Relaxed structures: La3Ni8Sn

One point defect at a time was put into La3Ni8Sn: Ni vacancy (site 1 of 4); Sn-on-Ni antisite (site 3 of 4); Ni vacancy (site 4 of 4). The perfect cell has 36 atoms. Its lattice was held, and the atoms relaxed.

La3Ni8Sn (Cm), relaxed in r2SCAN:
{"group": "Cm", "cell": {"a": 8.846, "b": 5.107, "c": 8.858, "beta": 109.44}, "sites": [["La", "2a", 0.373, 0.5, 0.6188], ["La", "2a", 0.4938, 0, 0.4812], ["La", "2a", 0.4992, 0.5, 0.9976], ["Ni", "2a", 0.186, 0, 0.5578], ["Ni", "2a", 0.1867, 0.5, 0.06], ["Ni", "2a", 0.4336, 0.5, 0.3003], ["Ni", "2a", 0.4359, 0, 0.8133], ["Ni", "4b", 0.1833, 0.2498, 0.3003], ["Ni", "4b", 0.1886, 0.2474, 0.8132], ["Sn", "2a", 0.3699, 0, 0.1098]]}

La3Ni8Sn (Cm), relaxed in PBEsol:
{"group": "Cm", "cell": {"a": 8.765, "b": 5.061, "c": 8.777, "beta": 109.44}, "sites": [["La", "2a", 0.0014, 0, 0.0041], ["La", "2a", 0.0051, 0.5, 0.5155], ["La", "2a", 0.1273, 0, 0.3822], ["Ni", "2a", 0.0642, 0.5, 0.1875], ["Ni", "2a", 0.0661, 0, 0.6995], ["Ni", "2a", 0.3137, 0, 0.9411], ["Ni", "2a", 0.3142, 0.5, 0.4426], ["Ni", "4b", 0.3117, 0.2524, 0.1876], ["Ni", "4b", 0.3167, 0.2507, 0.6995], ["Sn", "2a", 0.1291, 0.5, 0.8873]]}

A neutral Ni vacancy (site 1 of 4) in La3Ni8Sn (Cm), 36-atom cell, relaxed in r2SCAN:
35
Lattice="0 -8.8463 0 -7.6612 4.4232 0 2.5537 -1.4744 -8.3531" pbc="T T T"
La 0.679 -5.496 -8.093
La -3.251 -1.072 -8.078
La -5.115 2.16 -8.093
Ni -2.551 -4.416 -7.906
Ni -0.005 -0.006 -7.906
Sn -1.974 -7.029 -7.642
Sn -5.114 -3.622 -7.642
Sn -0.594 -2.606 -7.639
Ni 0.032 -7.365 -5.877
Ni -3.82 -5.192 -5.877
Ni -1.257 -5.144 -5.855
Ni -2.587 -2.937 -5.856
Ni 1.273 -0.763 -5.855
Ni -1.304 -0.714 -5.856
Ni 1.307 -5.132 -5.595
Ni -3.882 -0.707 -5.621
Ni -5.117 1.434 -5.595
La -2.521 -7.354 -4.484
La -5.107 -2.986 -4.484
La -0.033 -2.93 -4.469
Ni -0.033 -5.951 -3.712
Ni -5.077 -5.842 -3.712
Ni -2.548 -1.477 -3.714
La 0.003 -8.745 -3.058
La -2.64 -4.477 -3.058
La -5.002 -0.061 -2.957
Ni -0.006 -4.435 -1.782
Ni -1.27 -2.215 -1.769
Ni -6.377 2.222 -1.782
Ni -3.812 -6.621 -1.571
Ni -1.274 -6.647 -1.571
Ni -5.095 -4.419 -1.571
Ni -6.387 -2.235 -1.571
Ni -3.825 -2.224 -1.572
Ni -2.54 0.001 -1.572

A neutral Ni vacancy (site 1 of 4) in La3Ni8Sn (Cm), 36-atom cell, relaxed in PBEsol:
35
Lattice="0 -8.7652 0 -7.5909 4.3826 0 2.5303 -1.4609 -8.2763" pbc="T T T"
La 0.629 -5.469 -8.064
La -5.071 2.19 -8.064
La -3.188 -1.081 -8.049
Ni -2.527 -4.377 -7.83
Ni -0.003 -0.006 -7.83
Sn -1.992 -6.986 -7.517
Sn -5.067 -3.547 -7.517
Sn -0.56 -2.598 -7.533
Ni 0.048 -7.296 -5.816
Ni -3.779 -5.158 -5.816
Ni -1.236 -5.089 -5.795
Ni -2.578 -2.908 -5.8
Ni 1.259 -0.768 -5.795
Ni -1.301 -0.696 -5.8
Ni 1.299 -5.091 -5.575
Ni -3.843 -0.703 -5.597
Ni -5.063 1.421 -5.575
La -2.507 -7.293 -4.393
La -5.059 -2.947 -4.393
La -0.02 -2.91 -4.41
Ni -0.029 -5.902 -3.68
Ni -5.025 -5.789 -3.68
Ni -2.529 -1.462 -3.684
La 0.004 -8.68 -3.057
La -2.602 -4.429 -3.057
La -4.971 -0.052 -2.96
Ni -0.006 -4.39 -1.767
Ni -1.258 -2.195 -1.754
Ni -6.322 2.2 -1.767
Ni -3.79 -2.198 -1.558
Ni -2.522 -0.002 -1.558
Ni -3.782 -6.556 -1.549
Ni -1.256 -6.584 -1.549
Ni -5.047 -4.385 -1.549
Ni -6.334 -2.211 -1.549

A neutral Sn-on-Ni antisite (site 3 of 4) in La3Ni8Sn (Cm), 36-atom cell, relaxed in r2SCAN:
36
Lattice="0 -8.8463 0 -7.6612 4.4232 0 2.5537 -1.4744 -8.3531" pbc="T T T"
Ni 0.042 -8.84 -7.883
Ni -2.538 -4.463 -7.883
Ni -5.132 0.014 -7.923
Sn -2.391 -7.33 -7.437
Sn -5.062 -3.111 -7.437
Sn 0 -2.949 -7.373
Ni -1.278 -5.146 -5.859
Ni -2.56 -3.001 -5.893
Ni -1.234 -0.705 -5.893
Ni 1.264 -0.744 -5.859
Ni 0.002 -7.37 -5.846
Ni -3.832 -5.163 -5.846
Ni 1.205 -5.138 -5.809
Sn -3.838 -0.733 -5.825
Ni -5.162 1.525 -5.809
La -0.017 -2.939 -4.298
La -2.503 -7.175 -4.241
La -5.253 -3.091 -4.241
Ni -0.002 -5.883 -3.697
Ni -5.121 2.943 -3.697
Ni -2.59 -1.454 -3.648
La -2.581 -4.314 -3.17
La -0.108 -0.031 -3.17
La -5.184 0.044 -3.121
Ni -3.827 -6.599 -1.56
Ni -1.245 -6.632 -1.573
Ni -5.094 -4.452 -1.573
Ni 0.003 -4.454 -1.573
Ni -6.413 -2.232 -1.56
Ni -3.824 -2.205 -1.567
Ni -1.313 -2.191 -1.585
Ni -2.556 -0.009 -1.567
Ni -6.356 2.224 -1.573
La -5.044 -0.037 -0.134
La -2.44 -4.413 -0.037
La -7.613 4.319 -0.037

A neutral Sn-on-Ni antisite (site 3 of 4) in La3Ni8Sn (Cm), 36-atom cell, relaxed in PBEsol:
36
Lattice="0 -8.7652 0 -7.5909 4.3826 0 2.5303 -1.4609 -8.2763" pbc="T T T"
Ni -5.097 0.021 -7.852
Ni 0.039 -8.76 -7.813
Ni -2.515 -4.419 -7.813
Sn -2.385 -7.25 -7.355
Sn -5.035 -3.074 -7.355
Sn -0.005 -2.919 -7.296
Ni 0.01 -7.299 -5.79
Ni -3.795 -5.124 -5.79
Ni -1.264 -5.109 -5.797
Ni 1.192 -5.093 -5.759
Ni -2.528 -2.972 -5.83
Sn -3.805 -0.725 -5.77
Ni -1.22 -0.707 -5.83
Ni 1.262 -0.733 -5.797
Ni -5.115 1.514 -5.759
La -2.48 -7.13 -4.18
La -5.186 -3.052 -4.18
La -0.012 -2.915 -4.24
Ni 0.001 -5.833 -3.663
Ni -5.069 2.916 -3.663
Ni -2.557 -1.445 -3.619
La -2.55 -4.291 -3.155
La -0.089 -0.029 -3.155
La -5.136 0.043 -3.09
Ni -1.237 -6.571 -1.564
Ni -5.049 -4.408 -1.564
Ni 0.002 -4.408 -1.56
Ni -3.79 -2.184 -1.559
Ni -1.295 -2.174 -1.584
Ni -2.534 -0.008 -1.559
Ni -6.303 2.203 -1.56
Ni -3.791 -6.542 -1.55
Ni -6.351 -2.211 -1.55
La -2.434 -4.369 -0.056
La -5.005 -0.032 -0.137
La -7.555 4.292 -0.056

A neutral Ni vacancy (site 4 of 4) in La3Ni8Sn (Cm), 36-atom cell, relaxed in r2SCAN:
35
Lattice="0 -8.8463 0 -7.6612 4.4232 0 2.5537 -1.4744 -8.3531" pbc="T T T"
La 2.515 -1.452 -8.241
Ni -2.542 -4.333 -7.894
Ni -5.179 -0.055 -7.894
Ni 0.221 -0.128 -7.729
Sn -0.009 -3.344 -7.623
Sn -4.77 -2.743 -7.623
Sn -2.724 1.573 -7.07
Ni -1.308 -5.168 -5.882
Ni 1.208 -5.169 -5.902
Ni -2.581 -2.884 -5.902
Ni -3.839 -0.707 -5.882
Ni -0.127 -7.37 -5.795
Ni -3.822 -5.168 -5.794
Ni -1.342 -0.628 -5.795
Ni -5.096 1.471 -5.794
Ni 1.264 -0.73 -5.685
La -5.177 -2.938 -4.496
La -0.044 -2.893 -4.496
La -2.616 1.51 -4.015
Ni -0.07 -5.877 -3.719
Ni -2.607 -1.424 -3.719
Ni -5.118 2.955 -3.656
La -2.594 -4.258 -3.224
La -5.271 -0.048 -3.224
La 0.034 -0.019 -3.098
Ni -5.155 -4.428 -1.566
Ni 0.009 -4.419 -1.606
Ni -1.289 -2.307 -1.599
Ni -6.308 -2.154 -1.599
Ni -3.829 -2.222 -1.606
Ni -6.404 2.255 -1.566
Ni -1.125 -6.688 -1.535
Ni -2.431 -0.105 -1.535
La -2.663 -4.901 -0.11
La -4.748 0.333 -0.11

A neutral Ni vacancy (site 4 of 4) in La3Ni8Sn (Cm), 36-atom cell, relaxed in PBEsol:
35
Lattice="0 -8.7652 0 -7.5909 4.3826 0 2.5303 -1.4609 -8.2763" pbc="T T T"
La 2.49 -1.437 -8.204
Ni -2.527 -4.307 -7.818
Ni -5.124 -0.04 -7.818
Ni 0.188 -0.108 -7.698
Sn -0.02 -3.234 -7.485
Sn -4.8 -2.748 -7.485
Sn -2.685 1.55 -7.06
Ni -0.08 -7.307 -5.764
Ni -3.793 -5.115 -5.754
Ni -1.284 -5.123 -5.817
Ni 1.213 -5.129 -5.834
Ni -2.543 -2.868 -5.834
Ni -3.797 -0.709 -5.817
Ni -1.303 -0.66 -5.764
Ni -5.058 1.459 -5.754
Ni 1.258 -0.726 -5.66
La -5.112 -2.912 -4.379
La -0.034 -2.883 -4.379
La -2.561 1.478 -4.029
Ni -0.048 -5.825 -3.681
Ni -2.57 -1.429 -3.681
Ni -5.068 2.926 -3.633
La -2.567 -4.279 -3.203
La -5.169 -0.02 -3.203
La 0.023 -0.013 -3.093
Ni 0.007 -4.383 -1.584
Ni -1.289 -2.272 -1.58
Ni -3.792 -2.197 -1.584
Ni -6.268 -2.131 -1.58
Ni -1.143 -6.619 -1.533
Ni -5.104 -4.388 -1.549
Ni -2.43 -0.084 -1.533
Ni -6.343 2.232 -1.549
La -2.636 -4.766 -0.12
La -4.782 0.283 -0.12
